Relaxed structures: Ga4PAs3

A uniaxial stress strained Ga4PAs3 along [100]. Positive strain is tensile. Indices refer to the conventional cell of the ordered crystal (Amm2). On the cubic axes of the simpler crystal in which P and As aren't told apart, [100] is of the type <110>. The atoms and the rest of the lattice relaxed, so that the only stress is the imposed one.

Ga4PAs3 (Amm2), relaxed in PBE (VASP):
{"group": "Amm2", "cell": {"a": 4.021, "b": 8.043, "c": 11.367}, "sites": [["As", "2b", 0.5, 0, 0.3747], ["As", "4d", 0, 0.2499, 0.125], ["Ga", "2a", 0, 0, 0.5002], ["Ga", "2a", 0, 0, 0.9953], ["Ga", "4e", 0.5, 0.2445, 0.7524], ["P", "2b", 0.5, 0, 0.8751]]}

Ga4PAs3 (Amm2), +1.2% uniaxial strain along [100], relaxed in PBE (VASP):
{"group": "Amm2", "cell": {"a": 4.069, "b": 8.041, "c": 11.311}, "sites": [["As", "2b", 0.5, 0, 0.3752], ["As", "4d", 0, 0.2499, 0.1254], ["Ga", "2a", 0, 0, 0.4998], ["Ga", "2a", 0, 0, 0.9949], ["Ga", "4e", 0.5, 0.2446, 0.752], ["P", "2b", 0.5, 0, 0.8753]]}

Ga4PAs3 (Amm2), +2.4% uniaxial strain along [100], relaxed in PBE (VASP):
{"group": "Amm2", "cell": {"a": 4.117, "b": 8.039, "c": 11.255}, "sites": [["As", "2b", 0.5, 0, 0.3756], ["As", "4d", 0, 0.2498, 0.1258], ["Ga", "2a", 0, 0, 0.4994], ["Ga", "2a", 0, 0, 0.9946], ["Ga", "4e", 0.5, 0.2446, 0.7516], ["P", "2b", 0.5, 0, 0.8756]]}

Ga4PAs3 (Amm2), +3.6% uniaxial strain along [100], relaxed in PBE (VASP):
{"group": "Amm2", "cell": {"a": 4.165, "b": 8.038, "c": 11.198}, "sites": [["As", "2b", 0.5, 0, 0.376], ["As", "4d", 0, 0.2498, 0.1262], ["Ga", "2a", 0, 0, 0.4991], ["Ga", "2a", 0, 0, 0.9942], ["Ga", "4e", 0.5, 0.2447, 0.7513], ["P", "2b", 0.5, 0, 0.8758]]}

Ga4PAs3 (Amm2), +3.6% uniaxial strain along [100], other dimensions held, relaxed in PBE (VASP):
{"group": "Amm2", "cell": {"a": 4.165, "b": 8.043, "c": 11.367}, "sites": [["As", "2b", 0.5, 0, 0.376], ["As", "4d", 0, 0.2498, 0.1261], ["Ga", "2a", 0, 0, 0.4992], ["Ga", "2a", 0, 0, 0.9943], ["Ga", "4e", 0.5, 0.2447, 0.7513], ["P", "2b", 0.5, 0, 0.8756]]}
